Computed properties of Sc2CuAgO4 (C2/m)

Sc2CuAgO4 was modelled from ScCuO2 (P63/mmc) by replacing 50% of the Cu by Ag in an ordered pattern.

How was it computed?
VASP relaxed the cell in r2SCAN, with PBE PAW potentials (O, Sc_sv, Cu, Ag), a 520 eV cutoff, Gaussian smearing of 0.02 eV. That geometry also served for the hybrid HSE06 (VASP). A copy was also relaxed with PBEsol (Quantum ESPRESSO).

Computing times, on virtual CPUs of a shared Intel Xeon server
Method | k-points | One run
r2SCAN (VASP) | 8×8×8 | not given
PBEsol (Quantum ESPRESSO) | 8×8×8 | 12 min on 16 CPUs
HSE06 (VASP) | 4×4×4 | not given
One run is the wall time to compute the 16-atom cell from scratch, at fixed geometry with those k-points, plus any analysis of its bands, orbitals and charges, which differs between methods.

What does the calculation predict?
Property | r2SCAN | HSE06 | PBEsol
Band gap (eV) | 2.46 | 3.64 | 2.23
Formation energy (eV/atom) | −2.562 | n/a | −2.370
Volume per atom (Å³) | 13.33 | n/a | 13.01
Harmonic-mean electron mass (m_e) | 0.679 | n/a | n/a
Harmonic-mean hole mass (m_e) | 1.37 | n/a | n/a

In r2SCAN the gap is indirect; the valence edge is mainly Cu d.

What is known of its stability?
At 0 K, the machine-learned potential SevenNet-0 finds no imaginary vibration in a supercell of 32 atoms. Its r2SCAN energy of mixing from ScCuO2 and ScAgO2 in the P63/mmc structure is +14 meV/atom.

Where are the atoms?
The crystal is monoclinic, C2/m (No. 12), with a = 24.387 Å, b = 3.223 Å, c = 5.568 Å, β = 102.8°. Its sites are O 4i (0.0401, 0, 0.370), 4i (0.4538, 0, 0.119), 4i (0.2112, 0, 0.556), 4i (0.7027, 0, 0.028); Sc 2a (0, 0, 0), 2d (0, 1/2, 1/2), 4i (0.2460, 0, 0.244); Ag 4i (0.1256, 0, 0.473); Cu 4i (0.3756, 0, 0.049).